Relaxed structures: ZnSiN2

In ZnSiN2, one Zn atom in 7 was replaced by Cu, Ga or Bi. All runs used one cell of 28 atoms, in which the atoms and the lattice relaxed.

Cu substituting for Zn in ZnSiN2 (R3m), 1 in 7, spin-polarized, relaxed in PBE+D3(BJ) (VASP):
{"group": "R3", "cell": {"a": 8.054, "c": 15.614}, "sites": [["Cu", "3a", 0, 0, 0.1817], ["N", "3a", 0, 0, 0.0471], ["N", "3a", 0, 0, 0.5686], ["N", "9b", 0.0463, 0.8111, 0.2364], ["N", "9b", 0.0474, 0.8097, 0.7161], ["N", "9b", 0.1429, 0.4283, 0.0497], ["N", "9b", 0.1435, 0.4269, 0.5691], ["Si", "3a", 0, 0, 0.6749], ["Si", "9b", 0.0476, 0.8104, 0.3425], ["Si", "9b", 0.1443, 0.4298, 0.6753], ["Zn", "9b", 0.0505, 0.8103, 0.8506], ["Zn", "9b", 0.1426, 0.4255, 0.1839]]}

Ga substituting for Zn in ZnSiN2 (R3m), 1 in 7, relaxed in PBE+D3(BJ) (VASP):
{"group": "R3", "cell": {"a": 8.145, "c": 15.46}, "sites": [["Ga", "3a", 0, 0, 0.1872], ["N", "3a", 0, 0, 0.0539], ["N", "3a", 0, 0, 0.5681], ["N", "9b", 0.0453, 0.8076, 0.7148], ["N", "9b", 0.0465, 0.8134, 0.2335], ["N", "9b", 0.1429, 0.43, 0.0486], ["N", "9b", 0.1434, 0.4294, 0.5692], ["Si", "3a", 0, 0, 0.6754], ["Si", "9b", 0.0468, 0.8094, 0.3426], ["Si", "9b", 0.1418, 0.4265, 0.6764], ["Zn", "9b", 0.0462, 0.8107, 0.8504], ["Zn", "9b", 0.1423, 0.4304, 0.1839]]}

Bi substituting for Zn in ZnSiN2 (R3m), 1 in 7, relaxed in PBE+D3(BJ) (VASP):
{"group": "R3", "cell": {"a": 8.133, "c": 16.188}, "sites": [["Bi", "3a", 0, 0, 0.9689], ["N", "3a", 0, 0, 0.3585], ["N", "3a", 0, 0, 0.8081], ["N", "9b", 0.047, 0.7951, 0.0315], ["N", "9b", 0.0535, 0.8134, 0.5016], ["N", "9b", 0.1307, 0.4197, 0.3491], ["N", "9b", 0.1427, 0.4249, 0.8349], ["Si", "3a", 0, 0, 0.4615], ["Si", "9b", 0.0495, 0.8068, 0.1349], ["Si", "9b", 0.1415, 0.4287, 0.4526], ["Zn", "9b", 0.0411, 0.8113, 0.6352], ["Zn", "9b", 0.154, 0.4343, 0.9684]]}
